Computed properties of Hf2AgNi3Al2 (P-4m2)

This crystal was derived from Hf2PdNi3Al2 (P-4m2) by replacing Pd by Ag.

We optimised the atoms and lattice with plane-wave r2SCAN in our DFT code, keeping the symmetry. For comparison we relaxed it with the hybrid HSE06 (our DFT code), PBEsol (our DFT code) and the hybrid HISS+SOC (our DFT code).

Computing times, on virtual CPUs of a shared AMD EPYC server
Method | k-points | One run
r2SCAN (our DFT code) | 9×9×7 | 62 s on 1 CPU
PBEsol (our DFT code) | 9×9×7 | 62 s on 1 CPU
r2SCAN-L (VASP) | 9×9×7 | not given
r2SCAN+rVV10 (our DFT code) | 9×9×7 | 56 s on 1 CPU
HSE06 (our DFT code) | 7×7×6 | 77 s on 6 CPUs
HISS+SOC (our DFT code) | 7×7×6 | 3.4 min on 16 CPUs
One run is the wall time to compute the 8-atom cell from scratch, at fixed geometry with those k-points, plus any analysis of its bands, orbitals and charges, which differs between methods.

The properties listed below are for a state with no moment on Ni. HSE06 tends to make a metal's bands too wide and its moments too large, so a GGA is often nearer to measurement. HISS+SOC tends to make a metal's bands too wide and its moments too large, so a GGA is often nearer to measurement. HISS is a doubly range-separated hybrid on PBE, with exact exchange only at middle range. The density of states is a broadened average over interpolated bands, and can be 20% or more from the value at the Fermi level itself.

data_Hf2AgNi3Al2
_symmetry_space_group_name_H-M 'P-4m2'
_symmetry_Int_Tables_number 115
_cell_length_a 4.333
_cell_length_b 4.333
_cell_length_c 6.291
_cell_angle_alpha 90
_cell_angle_beta 90
_cell_angle_gamma 90
loop_
_atom_site_label
_atom_site_fract_x
_atom_site_fract_y
_atom_site_fract_z
Al1 0.5 0 0.2415
Ni1 0 0 0
Ni2 0.5 0.5 0
Ni3 0.5 0.5 0.5
Ag1 0 0 0.5
Hf1 0 0.5 0.2313

Property | r2SCAN | HSE06 | PBEsol | HISS+SOC
Formation energy (eV/atom) | −0.464 | −0.465 | −0.483 | n/a
Volume per atom (Å³) | 14.77 | 14.87 | 14.59 | 14.74
Density of states at E_F (states/eV per atom) | 0.60 | 0.48 | 0.63 | 0.44
Highest phonon at Γ (cm⁻¹) | n/a | n/a | 293 | n/a

It has no band gap in r2SCAN, and the states at the Fermi level are mainly Ni d and Hf d. It has none in HSE06 or HISS+SOC either.

At 0 K, PBEsol finds it unstable against strain.